Relaxed structures: K3NaAu2Sb2

In K3NaAu2Sb2, one Au atom in 8 was replaced by Cd, Hg or Pb. All runs used one cell of 32 atoms, in which the atoms and the lattice relaxed.

K3NaAu2Sb2 (Pm), relaxed in r2SCAN:
{"group": "Pm", "cell": {"a": 6.203, "b": 6.377, "c": 6.712, "beta": 105.24}, "sites": [["Au", "2c", 0.5179, 0.2504, 0.1747], ["K", "1a", 0.3538, 0, 0.6793], ["K", "1a", 0.9897, 0, 0.0026], ["K", "1b", 0.0507, 0.5, 0.3205], ["Na", "1b", 0.6901, 0.5, 0.6437], ["Sb", "1a", 0.7835, 0, 0.4488], ["Sb", "1b", 0.2793, 0.5, 0.8801]]}

K3NaAu2Sb2 (Pm), relaxed in PBEsol:
{"group": "Pm", "cell": {"a": 6.196, "b": 6.237, "c": 6.655, "beta": 105.04}, "sites": [["Au", "2c", 0.5179, 0.2487, 0.1753], ["K", "1a", 0.355, 0, 0.6743], ["K", "1a", 0.9867, 0, 0.0007], ["K", "1b", 0.0519, 0.5, 0.3229], ["Na", "1b", 0.6877, 0.5, 0.6438], ["Sb", "1a", 0.7884, 0, 0.4517], ["Sb", "1b", 0.2774, 0.5, 0.8805]]}

K3NaAu2Sb2 (Pm), relaxed in HSE06:
{"group": "Pm", "cell": {"a": 6.286, "b": 6.367, "c": 6.716, "beta": 105.3}, "sites": [["Au", "2c", 0.5186, 0.25, 0.1737], ["K", "1a", 0.3541, 0, 0.6706], ["K", "1a", 0.9889, 0, 0.998], ["K", "1b", 0.0505, 0.5, 0.3259], ["Na", "1b", 0.6916, 0.5, 0.6533], ["Sb", "1a", 0.7859, 0, 0.4457], ["Sb", "1b", 0.2747, 0.5, 0.8836]]}

Cd substituting for Au in K3NaAu2Sb2 (Pm), 1 in 8, relaxed in r2SCAN:
32
Lattice="-4.5309 6.3072 -6.5409 4.498 6.3136 6.5704 7.9705 -0.0365 -6.5188" pbc="T T T"
Sb 1.343 6.313 -10.098
K 4.505 6.28 -8.582
Sb 3.687 3.103 -7.304
Sb 3.715 9.457 -7.252
K 1.727 6.267 -6.51
K 7.864 6.28 -6.444
Au -1.619 4.933 -5.459
Au 4.648 1.539 -5.366
Au 4.646 4.655 -5.35
Cd -1.576 7.89 -5.388
Au 4.672 7.884 -5.328
Au 4.664 11.055 -5.336
K 1.464 3.125 -4.493
K 7.665 3.156 -4.356
K 7.723 9.474 -4.375
K 1.645 9.462 -4.306
Sb 5.783 6.255 -3.555
Sb -0.341 6.298 -3.539
Na -1.368 3.133 -2.44
Na 4.831 3.12 -2.398
Na -1.282 9.525 -2.251
Na 4.953 9.483 -2.278
K 8.949 6.283 -2.122
K 2.76 6.322 -1.974
Sb 1.815 3.105 -0.828
Sb 1.947 9.537 -0.694
K 6.159 6.244 0.014
K 12.219 6.265 -0.049
Au 2.949 4.459 1.237
Au 2.891 7.934 1.206
Sb 4.044 6.237 2.874
K 7.211 6.284 4.301

Cd substituting for Au in K3NaAu2Sb2 (Pm), 1 in 8, relaxed in PBEsol:
32
Lattice="-4.5241 6.1932 -6.4874 4.4969 6.1959 6.5091 7.9492 -0.0285 -6.4519" pbc="T T T"
Sb 1.345 6.196 -9.991
K 4.498 6.168 -8.53
Sb 3.67 3.055 -7.236
Sb 3.684 9.284 -7.2
K 1.702 6.157 -6.461
K 7.831 6.172 -6.392
Au -1.613 4.817 -5.389
Au 4.635 1.506 -5.313
Au 4.632 4.599 -5.301
Au 4.653 7.733 -5.284
Cd -1.567 7.772 -5.335
Au 4.648 10.854 -5.291
K 1.468 3.065 -4.443
K 7.643 3.102 -4.311
K 1.634 9.295 -4.268
K 7.709 9.302 -4.323
Sb -0.333 6.186 -3.499
Sb 5.798 6.155 -3.502
Na -1.378 3.07 -2.433
Na 4.825 3.072 -2.357
Na 4.932 9.302 -2.262
Na -1.294 9.343 -2.224
K 8.951 6.169 -2.121
K 2.767 6.21 -2.012
Sb 1.805 3.073 -0.821
Sb 1.938 9.343 -0.689
K 6.133 6.135 0.014
K 12.206 6.164 -0.028
Au 2.937 4.447 1.2
Au 2.891 7.735 1.18
Sb 4.079 6.122 2.89
K 7.226 6.172 4.272

Cd substituting for Au in K3NaAu2Sb2 (Pm), 1 in 8, relaxed in HSE06:
32
Lattice="-4.5708 6.3338 -6.5257 4.531 6.3366 6.5561 8.0647 -0.0412 -6.5246" pbc="T T T"
Sb 1.377 6.325 -10.121
K 4.573 6.303 -8.622
Sb 3.701 3.12 -7.282
Sb 3.7 9.481 -7.238
K 1.731 6.289 -6.533
K 7.977 6.304 -6.477
Au 4.71 1.544 -5.379
Au 4.701 4.696 -5.37
Au -1.609 4.885 -5.431
Au 4.714 7.896 -5.351
Au 4.713 11.076 -5.351
Cd -1.57 7.963 -5.341
K 1.483 3.126 -4.459
K 7.747 3.167 -4.355
K 7.796 9.494 -4.358
K 1.633 9.501 -4.282
Sb -0.339 6.296 -3.552
Sb 5.877 6.286 -3.586
Na -1.386 3.139 -2.406
Na 4.914 3.137 -2.343
K 9.061 6.302 -2.155
Na 4.992 9.519 -2.22
Na -1.317 9.587 -2.203
K 2.808 6.341 -2.047
Sb 1.838 3.123 -0.817
Sb 1.926 9.555 -0.691
K 12.393 6.286 -0.069
K 6.205 6.269 -0.008
Au 2.965 4.538 1.206
Au 2.923 7.948 1.187
Sb 4.095 6.273 2.87
K 7.297 6.307 4.277

Hg substituting for Au in K3NaAu2Sb2 (Pm), 1 in 8, relaxed in r2SCAN:
32
Lattice="-4.5037 6.3407 -6.5366 4.4458 6.3546 6.5908 7.9267 -0.0649 -6.5468" pbc="T T T"
Sb 1.304 6.308 -10.136
K -1.759 6.297 -8.569
K 4.445 6.321 -8.61
Sb 3.664 3.107 -7.33
Sb 3.623 9.503 -7.276
K 7.776 6.251 -6.604
K 7.875 -0.034 -6.499
K 1.654 6.275 -6.525
Au 4.624 1.514 -5.421
Au -1.542 4.445 -5.414
Au 4.599 4.703 -5.41
Au 4.59 7.891 -5.392
Au 4.61 11.113 -5.392
Hg -1.51 8.344 -5
K 1.542 3.043 -4.44
K 7.632 3.2 -4.411
K 7.667 9.447 -4.405
K 1.609 9.598 -4.324
Sb -0.487 6.124 -3.709
Sb 5.764 6.295 -3.621
Na -1.328 3.095 -2.419
Na 4.863 3.162 -2.316
K 2.654 6.295 -2.193
Na 4.875 9.472 -2.218
K 8.885 6.318 -2.102
Na -1.295 9.743 -2.117
Sb 1.891 3.191 -0.798
Sb 1.831 9.39 -0.809
K 6.013 6.304 0.005
Au 2.869 4.851 1.131
Au 2.846 7.809 1.112
Sb 4.064 6.354 2.999

Hg substituting for Au in K3NaAu2Sb2 (Pm), 1 in 8, relaxed in PBEsol:
32
Lattice="-4.4921 6.2477 -6.4601 4.4671 6.2473 6.4776 7.9363 -0.0248 -6.4529" pbc="T T T"
Sb 1.324 6.236 -9.961
K -1.735 6.226 -8.477
K 4.48 6.221 -8.53
Sb 3.674 3.074 -7.24
Sb 3.669 9.373 -7.224
K 7.773 6.224 -6.492
K 1.722 6.208 -6.439
Au 4.634 1.51 -5.324
Au -1.541 4.448 -5.279
Au 4.63 4.628 -5.312
Au 4.643 7.824 -5.307
Au 4.647 10.95 -5.323
Hg -1.462 8.149 -5.145
K 1.527 3.022 -4.413
K 7.632 3.158 -4.341
K 7.682 9.337 -4.341
K 1.655 9.453 -4.288
Sb -0.421 6.145 -3.629
Sb 5.793 6.223 -3.55
Na -1.355 3.035 -2.374
Na 4.835 3.118 -2.361
Na 4.897 9.353 -2.268
K 2.715 6.246 -2.162
K 8.937 6.227 -2.138
Na -1.277 9.508 -2.13
Sb 1.816 3.187 -0.814
Sb 1.858 9.292 -0.775
K 6.09 6.206 -0.018
K 12.262 6.232 0.053
Au 2.868 4.783 1.094
Au 2.866 7.709 1.117
Sb 4.119 6.225 2.939

Hg substituting for Au in K3NaAu2Sb2 (Pm), 1 in 8, relaxed in HSE06:
32
Lattice="-4.5345 6.3918 -6.4802 4.4825 6.4153 6.5389 8.0424 -0.0637 -6.5311" pbc="T T T"
Sb 1.369 6.36 -10.099
K -1.731 6.358 -8.572
K 4.554 6.367 -8.61
Sb 3.692 3.134 -7.29
Sb 3.664 9.58 -7.228
K 7.913 6.326 -6.574
K 7.979 -0.037 -6.516
K 1.72 6.334 -6.502
Au 4.702 1.543 -5.399
Au -1.552 4.565 -5.384
Au 4.68 4.728 -5.39
Au 4.675 7.967 -5.365
Au 4.69 11.187 -5.359
Hg -1.511 8.329 -5.04
K 1.539 3.076 -4.421
K 7.722 3.217 -4.383
K 7.751 9.536 -4.374
K 1.622 9.663 -4.283
Sb -0.428 6.203 -3.663
Sb 5.856 6.34 -3.628
Na -1.358 3.128 -2.366
Na 4.924 3.203 -2.281
K 2.74 6.369 -2.177
K 9.022 6.375 -2.154
Na 4.941 9.576 -2.174
Na -1.319 9.823 -2.087
Sb 1.874 3.219 -0.785
Sb 1.848 9.5 -0.763
K 6.132 6.358 -0.019
Au 2.915 4.843 1.134
Au 2.884 7.903 1.127
Sb 4.117 6.393 2.945

Pb substituting for Au in K3NaAu2Sb2 (Pm), 1 in 8, relaxed in r2SCAN:
32
Lattice="-4.6005 6.2881 -6.614 4.5363 6.227 6.5977 8.0377 -0.0324 -6.5487" pbc="T T T"
Sb 1.29 6.19 -10.16
K -1.867 6.244 -8.757
K 4.573 6.238 -8.65
Sb 3.585 9.415 -7.377
Sb 3.895 3.103 -7.285
K 1.679 6.187 -6.621
Au -1.604 4.697 -5.463
Au 4.656 7.89 -5.466
Au 4.722 1.43 -5.402
Au 4.723 4.821 -5.441
Au 4.597 10.925 -5.418
Pb -2.294 7.709 -4.962
K 1.667 3.069 -4.464
K 7.567 3.23 -4.513
K 1.396 9.343 -4.454
K 7.845 9.423 -4.361
Sb -0.17 6.055 -3.65
Sb 5.905 6.399 -3.646
Na -1.235 3.123 -2.489
Na 4.84 9.398 -2.446
Na 5.019 3.05 -2.303
Na -1.44 9.512 -2.254
K 9.022 6.242 -2.188
K 2.864 6.262 -2.11
Sb 2.142 3.104 -0.849
Sb 1.859 9.388 -0.765
K 6.171 6.226 -0.01
K 12.223 6.154 -0.049
K -0.037 6.28 -0.041
Au 2.963 7.85 1.13
Au 2.958 4.64 1.172
Sb 4.111 6.261 2.934

Pb substituting for Au in K3NaAu2Sb2 (Pm), 1 in 8, relaxed in PBEsol:
32
Lattice="-4.5976 6.174 -6.568 4.5327 6.1042 6.543 8.0053 -0.0278 -6.4803" pbc="T T T"
Sb 1.298 6.103 -10.068
K -1.852 6.14 -8.709
K 4.555 6.118 -8.591
Sb 3.567 9.229 -7.308
Sb 3.834 3.043 -7.235
K 1.643 6.095 -6.567
Au -1.592 4.596 -5.386
Au 4.689 4.725 -5.389
Au 4.641 7.729 -5.401
Au 4.6 10.718 -5.365
Au 4.686 1.411 -5.349
Pb -2.275 7.589 -4.952
K 1.623 3.017 -4.441
K 7.546 3.16 -4.432
K 1.405 9.18 -4.399
K 7.814 9.245 -4.317
Sb -0.166 5.962 -3.594
Sb 5.904 6.257 -3.59
Na -1.251 3.056 -2.455
Na 4.849 9.221 -2.383
Na 4.936 3.038 -2.331
K 9.017 6.105 -2.188
Na -1.424 9.297 -2.212
K 2.862 6.167 -2.131
Sb 2.068 3.076 -0.874
Sb 1.86 9.211 -0.748
K 6.149 6.091 -0.014
K 12.197 6.051 -0.038
K -0.057 6.157 -0.049
Au 2.925 4.586 1.133
Au 2.962 7.661 1.115
Sb 4.131 6.114 2.929

Pb substituting for Au in K3NaAu2Sb2 (Pm), 1 in 8, relaxed in HSE06:
32
Lattice="-4.6215 6.336 -6.5511 4.5608 6.2926 6.5497 8.1554 -0.0377 -6.5475" pbc="T T T"
Sb 1.366 6.272 -10.142
K -1.818 6.288 -8.735
K 4.667 6.281 -8.627
Sb 3.858 3.123 -7.284
Sb 3.643 9.489 -7.312
K 1.73 6.264 -6.599
Au 4.794 1.488 -5.409
Au -1.601 4.767 -5.448
Au 4.792 4.79 -5.43
Au 4.749 7.942 -5.443
Au 4.695 11.031 -5.403
Pb -2.279 7.822 -4.885
K 1.643 3.097 -4.449
K 7.681 3.236 -4.446
K 1.426 9.411 -4.392
K 7.908 9.503 -4.377
Sb 5.999 6.397 -3.677
Sb -0.159 6.124 -3.646
Na -1.284 3.164 -2.442
Na 4.949 9.488 -2.371
Na 5.054 3.075 -2.278
K 9.157 6.297 -2.234
K 2.93 6.307 -2.139
Na -1.437 9.621 -2.144
Sb 2.15 3.114 -0.855
Sb 1.876 9.48 -0.752
K 12.423 6.253 -0.108
K -0.002 6.322 -0.044
K 6.267 6.265 -0.043
Au 2.979 7.928 1.128
Au 3.028 4.621 1.169
Sb 4.157 6.31 2.882
